Be2Zn2Te3S (Pm)

This crystal was built from BeZnTe2 (Pmn21) by replacing 25% of the Te by S in an ordered pattern.

The geometry is from r2SCAN (500 eV cutoff) under symmetry constraints. Single-point runs followed with the hybrid HSE06 and the hybrid HISS+SOC. Values from PBEsol follow a separate relaxation.

Computing times, on virtual CPUs of a shared AMD EPYC server
Method | k-points | One run
r2SCAN | 7×3×5 | 56 s on 1 CPU
PBEsol | 7×3×5 | 36 s on 1 CPU
r2SCAN+SOC | 7×3×5 | 1.8 min on 1 CPU
HSE06 | 4×2×3 | 52 s on 1 CPU
HISS+SOC | 4×2×3 | 3.7 min on 2 CPUs
One run is the wall time to compute the 8-atom cell from scratch, at fixed geometry with those k-points, plus any analysis of its bands, orbitals and charges, which differs between methods.

The formation energy's elemental references include the S8 molecule. HISS is a doubly range-separated hybrid on PBE, with exact exchange only at middle range.

The crystal is monoclinic (Pm). Its primitive cell in extended XYZ format, in Å:
8
Lattice="0 4.0228 0 -0.0341 0 8.1594 5.6339 0 -0.0241" pbc="T T T"
Be 5.495 0 4.803
Be 3.014 2.011 3.136
Zn 5.533 0 1.256
Zn 2.711 2.011 7.051
S 4.127 0 3.181
Te 1.29 2.011 4.88
Te 4.334 0 7.014
Te 1.548 2.011 1.196

Property | Method and value
Band gap (eV) | r2SCAN gives 1.46, HSE06 gives 1.85, PBEsol gives 0.93, HISS+SOC gives 2.05
Formation energy (eV/atom) | r2SCAN gives −0.589, PBEsol gives −0.456
Volume per atom (Å³) | r2SCAN gives 23.12, PBEsol gives 22.51
Mean static permittivity | r2SCAN gives 10.1
Bulk modulus (GPa) | PBEsol gives 59
Harmonic-mean electron mass (m_e) | r2SCAN gives 0.326, PBEsol gives 0.308
Harmonic-mean hole mass (m_e) | r2SCAN gives 0.41, PBEsol gives 0.40
Mean electronic permittivity | r2SCAN gives 7.02
Shear modulus (GPa) | PBEsol gives 33

In r2SCAN the gap is indirect; the valence edge is mainly Te p.

At 0 K, r2SCAN finds no imaginary vibration at the zone centre. Its r2SCAN energy of mixing from BeZnTe2 and BeZnS2 in the Pmn21 structure is +60 meV/atom.